Crystal record: RbK4CuBi2 (R-3m)

RbK4CuBi2 was modelled from RbK4CuSb2 (R-3m) by replacing Sb by Bi.

Structure relaxed by HSE06 in the program VASP. Also run on that structure: rSCAN (GPAW). Relaxed separately: r2SCAN (VASP) and the machine-learned potential PET-MAD-S 1.6.

Computing times, on virtual CPUs of a shared Intel Xeon server
Method | k-points | One run
HSE06 (VASP) | 2×2×2 | not given
r2SCAN (VASP) | 5×5×5 | not given
rSCAN (GPAW) | 5×5×5 | 22 min on 6 CPUs
M06-HF (VASP) | 3×3×3 | not given
PET-MAD-S 1.6 | n/a | under 1 s on 1 CPU
One run is the wall time to compute the 8-atom cell from scratch, at fixed geometry with those k-points, plus any analysis of its bands, orbitals and charges, which differs between methods. Semilocal runs correct the energies, forces and stresses of HSE06 (VASP) for a coarse k-mesh, and a single run's time leaves them out.

Spin-orbit coupling is left out of the properties listed below, though the crystal holds Bi. The HSE06 k-mesh is coarse, which can put its gap about 0.1 eV off.

The crystal is trigonal (R-3m). Its primitive cell in POSCAR format:
RbK4CuBi2
1.0
-3.0469 5.2774 0
3.0469 5.2774 0
-3.0469 -1.7591 -9.6996
K Cu Rb Bi
4 1 1 2
Direct
0.1345 0.731 0.5965
0.8655 0.269 0.4035
0.2818 0.4365 0.1547
0.7182 0.5635 0.8453
0.5 0 0.5
0 0 0
0.4114 0.1771 0.7657
0.5886 0.8229 0.2343

At 0 K, PBEsol in the program GPAW finds no imaginary vibration at the zone centre, though PBEsol in the program VASP finds almost no stiffness against one strain.

Property | HSE06 | r2SCAN | PET-MAD-S 1.6 | rSCAN
Band gap (eV) | 0.76 | 0.70 | n/a | 0.63
Formation energy (eV/atom) | −0.376 | −0.422 | −0.433 | n/a
Volume per atom (Å³) | 38.99 | 38.25 | 37.95 | n/a
Bulk modulus (GPa) | 14 | 16 | 17 | n/a
Harmonic-mean electron mass (m_e) | n/a | 0.165 | n/a | 0.158
Harmonic-mean hole mass (m_e) | n/a | 0.78 | n/a | 0.76

In HSE06 the gap is indirect; the valence edge is mainly Bi p; the conduction edge is mainly Bi s and Cu d. M06-HF typically makes a semiconductor's gap 4.5 eV too wide. The hybrid M06-HF in the program VASP disagrees on the band gap, giving 4.62 eV. AK13 in the program VASP disagrees on the band gap, giving 2.47 eV.